Crystal record: InGa2AlS6 (C2/c)

The starting structure is a calculated one from the Alexandria database (agm004979791).

We optimised the atoms and lattice with plane-wave HSE06 in our DFT code, keeping the symmetry. For comparison we relaxed it with r2SCAN (our DFT code) and r2SCAN+SOC (our DFT code).

Computing times, on virtual CPUs of a shared AMD EPYC server
Method | k-points | One run
HSE06 (our DFT code) | 3×3×3 | 74 s on 2 CPUs
HSE06 (VASP) | 3×3×3 | not given
r2SCAN (our DFT code) | 3×3×3 | 59 s on 1 CPU
SCAN+rVV10 (VASP) | 3×3×3 | not given
r2SCAN+SOC (our DFT code) | 3×3×3 | 78 s on 2 CPUs
One run is the wall time to compute the 20-atom cell from scratch, at fixed geometry with those k-points, plus any analysis of its bands, orbitals and charges, which differs between methods. Semilocal runs correct the energies, forces and stresses of HSE06 (VASP) for a coarse k-mesh, and a single run's time leaves them out.

The formation energy's elemental references include the S8 molecule.

The crystal is monoclinic (C2/c). Its primitive cell in extended XYZ format, in Å:
20
Lattice="5.9755 -5.477 0.0082 5.9755 5.477 0.0082 -1.3427 0 6.2236" pbc="T T T"
Al 4.968 1.065 4.676
Al 5.64 -1.065 1.564
S 6.443 -0.86 3.832
S 4.166 0.86 2.408
S 3.494 -0.86 5.52
S 7.114 0.86 0.72
S 7.323 -2.559 0.771
S 3.285 2.559 5.469
S 3.956 -2.559 2.357
S 6.652 2.559 3.883
S 0.747 0.846 3.824
S 9.861 -0.846 2.416
S 9.189 0.846 5.528
S 1.419 -0.846 0.712
Ga 1.889 1.026 1.888
Ga 8.719 -1.026 4.352
Ga 9.391 1.026 1.24
Ga 1.217 -1.026 5
In 4.968 -2.928 4.676
In 5.64 2.928 1.564

Method | Band gap (eV) | Formation energy (eV/atom) | Volume per atom (Å³) | Harmonic-mean electron mass (m_e)
HSE06 | 2.28 | −0.828 | 20.37 | n/a
r2SCAN | 1.75 | −0.897 | 20.39 | 0.197
r2SCAN+SOC | 1.75 | −0.897 | 20.39 | n/a

In HSE06 the gap is direct; the valence edge is mainly S p; the conduction edge is mainly S s, Ga s and In s. Local-orbital LDA in the program CP2K disagrees on the band gap, giving 0.95 eV.

At 0 K, PBEsol in our DFT code finds no imaginary vibration at the zone centre.